Relaxed structures: LiScSi2O6

Films of LiScSi2O6 with (001) faces were cut to different thicknesses. Each has the bulk's composition, and bare surfaces. The in-plane lattice was held at the bulk's, and all atoms relaxed.

LiScSi2O6 (C2/c), relaxed in r2SCAN+D3(BJ):
{"group": "C2/c", "cell": {"a": 9.722, "b": 8.953, "c": 5.34, "beta": 110.19}, "sites": [["Li", "4e", 0, 0.2545, 0.75], ["O", "8f", 0.1214, 0.4159, 0.6583], ["O", "8f", 0.1279, 0.249, 0.1467], ["O", "8f", 0.1441, 0.0134, 0.4517], ["Sc", "4e", 0, 0.3941, 0.25], ["Si", "8f", 0.1994, 0.0868, 0.2231]]}

The (001) surface of LiScSi2O6 (C2/c), 5.0 Å film, relaxed in HSE06:
20
Lattice="6.6571 0.0012 0 -0.5659 6.633 0 0 0 17.5105" pbc="T T F"
O 5.769 1.203 6.39
O 3.335 2.423 6.829
Si 4.369 1.166 7.087
O 3.078 6.33 7.125
Li 0.68 1.015 7.163
Sc 3.08 4.369 7.297
O 5.229 4.155 7.693
O 1.247 4.062 8.076
Si -0.12 4.778 8.483
O -0.029 6.352 8.706
O 4.745 1.544 8.804
Si 4.837 3.119 9.027
O 3.47 3.834 9.434
O 6.145 3.742 9.818
Sc 1.637 3.528 10.213
Li 4.603 0.248 10.347
Si 0.913 0.098 10.424
O 1.639 1.566 10.385
O 1.382 5.474 10.682
O 6.171 0.062 11.12

The (001) surface of LiScSi2O6 (C2/c), 5.0 Å film, relaxed in PBEsol:
20
Lattice="6.6381 0 0 -0.5654 6.614 0 0 0 17.5105" pbc="T T F"
O 5.79 1.222 6.401
O 3.311 2.396 6.838
Si 4.38 1.152 7.093
O 3.085 6.29 7.118
Li 0.751 1.081 7.159
Sc 3.074 4.34 7.303
O 5.217 4.13 7.674
O 1.245 4.03 8.081
Si -0.122 4.777 8.483
O -0.025 6.364 8.683
O 4.726 1.509 8.828
Si 4.823 3.096 9.028
O 3.456 3.842 9.43
O 6.123 3.743 9.837
Sc 1.628 3.533 10.207
Si 0.887 0.107 10.418
Li 4.516 0.177 10.352
O 1.616 1.583 10.393
O 1.39 5.477 10.673
O 6.116 0.037 11.11

The (001) surface of LiScSi2O6 (C2/c), 5.0 Å film, relaxed in r2SCAN:
20
Lattice="6.6455 0.0007 0 -0.5654 6.6214 0 0 0 17.5105" pbc="T T F"
O 5.782 1.212 6.416
O 3.308 2.379 6.828
Si 4.378 1.153 7.106
O 3.096 6.3 7.146
Li 0.749 1.078 7.158
Sc 3.076 4.337 7.289
O 5.219 4.124 7.683
O 1.24 4.042 8.069
Si -0.126 4.771 8.462
O -0.025 6.345 8.687
O 4.733 1.537 8.823
Si 4.833 3.111 9.048
O 3.467 3.84 9.441
O 6.134 3.759 9.827
Sc 1.632 3.545 10.221
Si 0.895 0.108 10.405
Li 4.524 0.182 10.353
O 1.612 1.582 10.365
O 1.4 5.503 10.683
O 6.136 0.05 11.095

The (001) surface of LiScSi2O6 (C2/c), 5.0 Å film, relaxed in r2SCAN+D3(BJ):
20
Lattice="6.6093 0.0034 0 -0.5597 6.5855 0 0 0 17.5105" pbc="T T F"
O 5.776 1.212 6.426
O 3.28 2.352 6.813
Si 4.365 1.142 7.102
O 3.084 6.259 7.129
Li 0.794 1.103 7.152
Sc 3.06 4.305 7.279
O 5.191 4.096 7.68
O 1.235 4.012 8.068
Si -0.124 4.751 8.457
O -0.013 6.321 8.689
O 4.698 1.52 8.822
Si 4.809 3.091 9.053
O 3.45 3.83 9.442
O 6.103 3.749 9.831
Sc 1.625 3.537 10.232
Si 0.88 0.114 10.409
Li 4.451 0.153 10.359
O 1.601 1.582 10.381
O 1.405 5.49 10.698
O 6.078 0.048 11.084

The (001) surface of LiScSi2O6 (C2/c), 7.5 Å film, relaxed in HSE06:
30
Lattice="6.6571 0.0012 0 -0.5659 6.633 0 0 0 20.0258" pbc="T T F"
O 5.653 1.47 6.306
Li 0.742 1.746 6.362
O 3.085 2.469 6.665
O 2.978 6.442 6.948
Si 4.229 1.301 6.957
Sc 3.138 4.467 7.185
O 5.127 4.59 7.221
O 1.117 4.247 8.009
Si -0.386 4.769 8.251
O 4.55 1.529 8.686
O -0.278 6.272 8.934
O 3.359 3.885 9.277
Si 4.527 2.825 9.63
O 5.953 3.694 9.608
Li 4.889 0.145 10.013
Sc 1.476 3.677 10.013
Si 0.933 0.012 10.396
O 1.678 1.506 10.418
O 1.523 5.571 10.749
O 4.211 2.15 11.092
O 5.731 6.558 11.34
Si 2.723 1.915 11.775
O 2.074 3.368 12.017
O 2.64 0.759 12.805
Sc 2.121 5.401 12.841
O 4.103 5.409 13.078
Si 5.531 6.219 13.069
O 0.135 5.177 13.361
O 6.144 1.019 13.72
Li 6.271 2.783 13.664

The (001) surface of LiScSi2O6 (C2/c), 7.5 Å film, relaxed in PBEsol:
30
Lattice="6.6381 0 0 -0.5654 6.614 0 0 0 20.0258" pbc="T T F"
O 5.7 1.455 6.402
Li 0.833 1.753 6.505
O 3.08 2.415 6.708
Si 4.256 1.271 7.023
O 3.007 6.382 7.018
Sc 3.149 4.413 7.205
O 5.131 4.514 7.188
O 1.139 4.162 7.989
Si -0.362 4.727 8.224
O 4.528 1.493 8.77
O -0.217 6.26 8.847
O 3.373 3.907 9.298
O 5.96 3.695 9.632
Si 4.527 2.82 9.686
Li 4.751 0.008 10.013
Sc 1.48 3.676 10.013
Si 0.933 0.025 10.34
O 1.683 1.527 10.394
O 1.549 5.582 10.728
O 4.199 2.205 11.179
O 5.683 6.526 11.255
Si 2.684 1.931 11.802
O 1.994 3.377 12.037
O 2.569 0.771 12.838
Sc 2.072 5.401 12.821
O 4.046 5.428 13.008
Si 5.486 6.237 13.003
O 0.087 5.163 13.318
Li 6.258 2.868 13.521
O 6.111 1.077 13.624

The (001) surface of LiScSi2O6 (C2/c), 7.5 Å film, relaxed in r2SCAN:
30
Lattice="6.6455 0.0007 0 -0.5654 6.6214 0 0 0 20.0258" pbc="T T F"
O 5.692 1.439 6.416
Li 0.818 1.73 6.503
O 3.099 2.414 6.723
Si 4.259 1.271 7.047
O 3.003 6.402 7.054
Sc 3.153 4.42 7.203
O 5.143 4.536 7.191
O 1.13 4.166 7.985
Si -0.36 4.736 8.22
O 4.544 1.513 8.779
O -0.204 6.258 8.849
O 3.381 3.903 9.302
O 5.957 3.707 9.624
Si 4.535 2.831 9.695
Li 4.761 0.014 10.013
Sc 1.48 3.678 10.013
Si 0.942 0.029 10.331
O 1.693 1.52 10.401
O 1.542 5.591 10.724
O 4.194 2.22 11.177
O 5.708 6.547 11.247
Si 2.691 1.935 11.805
O 1.996 3.37 12.041
O 2.589 0.78 12.835
Sc 2.077 5.408 12.823
O 4.064 5.428 12.972
Si 5.491 6.242 12.979
O 0.082 5.183 13.303
Li 6.241 2.853 13.522
O 6.101 1.063 13.61

The (001) surface of LiScSi2O6 (C2/c), 7.5 Å film, relaxed in r2SCAN+D3(BJ):
30
Lattice="6.6093 0.0034 0 -0.5597 6.5855 0 0 0 20.0258" pbc="T T F"
O 5.693 1.418 6.482
Li 0.863 1.711 6.592
O 3.086 2.372 6.754
Si 4.255 1.248 7.097
O 2.997 6.35 7.108
Sc 3.148 4.376 7.211
O 5.133 4.495 7.171
O 1.138 4.102 7.974
Si -0.34 4.701 8.203
O 4.518 1.492 8.831
O -0.158 6.227 8.807
O 3.383 3.905 9.314
O 5.94 3.7 9.629
Si 4.523 2.823 9.727
Sc 1.48 3.666 10.013
Li 4.098 6.518 10.013
Si 0.94 0.04 10.299
O 1.693 1.527 10.397
O 1.556 5.583 10.712
O 4.172 2.252 11.219
O 5.664 6.511 11.195
Si 2.666 1.941 11.823
O 1.944 3.362 12.051
Sc 2.046 5.389 12.815
O 2.555 0.791 12.855
O 4.025 5.406 12.918
Si 5.444 6.228 12.929
O 0.053 5.156 13.272
Li 6.193 2.888 13.434
O 6.051 1.09 13.544

The (001) surface of LiScSi2O6 (C2/c), 10.1 Å film, relaxed in HSE06:
40
Lattice="6.6571 0.0012 0 -0.5659 6.633 0 0 0 22.5411" pbc="T T F"
O 5.583 1.332 6.569
Li 0.669 1.689 6.811
O 2.985 2.26 6.812
O 5.046 4.342 7.069
Si 4.167 1.183 7.218
Sc 3.078 4.258 7.204
O 2.952 6.303 7.393
O 1.028 4.05 7.879
Si 6.183 4.607 8.102
O -0.405 6.131 8.665
O 4.375 1.49 8.951
O 3.294 3.891 9.304
Li 2.972 6.41 9.311
O 5.886 3.694 9.542
Si 4.475 2.864 9.771
O 1.255 1.568 9.882
Sc 1.378 3.504 9.948
Si 0.745 0.071 10.062
O 1.406 5.698 10.526
O 5.649 6.585 11.184
O 4.35 2.574 11.357
O 1.936 3.461 12.015
Si 3.163 2.454 12.479
Sc 1.964 5.655 12.593
O 2.653 0.957 12.659
Si 5.524 6.296 12.77
O 4.113 5.466 12.999
Li 0.369 2.749 13.23
O 0.048 5.267 13.237
O 6.19 1.036 13.59
O 3.747 3.028 13.877
Si 3.816 4.552 14.439
O 2.314 5.109 14.662
O 0.39 2.855 15.148
Si 6.398 1.343 15.323
Sc 0.264 4.901 15.337
O 4.953 4.818 15.473
O 0.923 0.266 15.729
Li 3.239 0.837 15.73
O 4.982 1.194 15.972

The (001) surface of LiScSi2O6 (C2/c), 10.1 Å film, relaxed in PBEsol:
40
Lattice="6.6381 0 0 -0.5654 6.614 0 0 0 22.5411" pbc="T T F"
O 5.614 1.348 6.619
Li 0.738 1.707 6.898
O 2.978 2.237 6.85
O 5.041 4.304 7.048
Sc 3.08 4.235 7.214
Si 4.187 1.175 7.257
O 2.976 6.263 7.422
O 1.048 4.009 7.87
Si 6.182 4.586 8.088
O -0.378 6.133 8.617
O 4.377 1.467 9.005
O 3.302 3.909 9.318
Li 3.058 6.308 9.357
O 5.892 3.704 9.559
Si 4.479 2.864 9.8
O 1.253 1.578 9.892
Si 0.748 0.066 10.046
Sc 1.386 3.504 9.951
O 1.411 5.671 10.526
O 5.595 6.531 11.139
O 4.374 2.6 11.402
O 1.92 3.46 12.015
Si 3.148 2.451 12.496
O 2.644 0.939 12.649
Sc 1.945 5.628 12.59
Si 5.49 6.268 12.742
O 4.077 5.428 12.982
Li 0.273 2.824 13.184
O 0.028 5.223 13.224
O 6.157 1.05 13.536
O 3.709 2.999 13.924
Si 3.787 4.546 14.453
O 2.283 5.123 14.671
O 0.354 2.869 15.119
Si 6.347 1.342 15.284
Sc 0.25 4.896 15.328
O 4.927 4.828 15.493
Li 3.158 0.811 15.643
O 0.918 0.281 15.691
O 4.921 1.169 15.922

The (001) surface of LiScSi2O6 (C2/c), 10.1 Å film, relaxed in r2SCAN:
40
Lattice="6.6455 0.0007 0 -0.5654 6.6214 0 0 0 22.5411" pbc="T T F"
O 5.604 1.339 6.648
Li 0.726 1.682 6.912
O 2.989 2.229 6.869
O 5.049 4.319 7.048
Sc 3.081 4.238 7.208
Si 4.184 1.169 7.284
O 2.975 6.274 7.448
O 1.037 4.014 7.865
Si 6.185 4.586 8.084
O -0.38 6.119 8.627
O 4.376 1.477 9.02
O 3.308 3.902 9.326
Li 3.07 6.312 9.377
O 5.887 3.701 9.546
Si 4.483 2.869 9.808
O 1.234 1.569 9.885
Si 0.742 0.062 10.04
Sc 1.383 3.502 9.951
O 1.404 5.686 10.524
O 5.607 6.53 11.137
O 4.374 2.613 11.404
O 1.932 3.457 12.017
Si 3.159 2.459 12.501
Sc 1.952 5.641 12.59
O 2.667 0.952 12.656
Si 5.497 6.274 12.733
O 4.094 5.442 12.995
Li 0.265 2.83 13.164
O 0.027 5.241 13.215
O 6.171 1.045 13.522
O 3.715 3.024 13.914
Si 3.796 4.557 14.457
O 2.299 5.129 14.676
O 0.36 2.868 15.093
Si 6.363 1.352 15.257
Sc 0.255 4.904 15.333
O 4.932 4.824 15.494
Li 3.175 0.839 15.629
O 0.912 0.292 15.672
O 4.942 1.183 15.893

The (001) surface of LiScSi2O6 (C2/c), 10.1 Å film, relaxed in r2SCAN+D3(BJ):
40
Lattice="6.6093 0.0034 0 -0.5597 6.5855 0 0 0 22.5411" pbc="T T F"
O 5.592 1.334 6.685
O 2.97 2.201 6.897
Li 0.755 1.663 6.966
O 5.031 4.292 7.034
Sc 3.068 4.21 7.213
Si 4.172 1.157 7.317
O 2.968 6.231 7.481
O 1.041 3.978 7.863
Si 6.159 4.561 8.075
O -0.364 6.092 8.61
O 4.36 1.463 9.052
O 3.303 3.895 9.34
Li 3.096 6.245 9.409
O 5.865 3.695 9.549
Si 4.471 2.86 9.828
O 1.222 1.565 9.893
Si 0.733 0.06 10.033
Sc 1.381 3.492 9.956
O 1.4 5.654 10.524
O 5.555 6.478 11.114
O 4.375 2.619 11.427
O 1.921 3.44 12.017
Si 3.147 2.449 12.508
O 2.659 0.943 12.649
Sc 1.94 5.603 12.585
Si 5.459 6.238 12.713
O 4.065 5.402 12.993
Li 0.225 2.849 13.132
O 0.018 5.2 13.202
O 6.13 1.049 13.489
O 3.685 3.002 13.931
Si 3.771 4.536 14.466
O 2.28 5.117 14.678
O 0.353 2.863 15.06
Si 6.317 1.355 15.224
Sc 0.253 4.884 15.328
O 4.899 4.806 15.507
O 0.911 0.307 15.644
Li 3.125 0.846 15.575
O 4.897 1.178 15.856
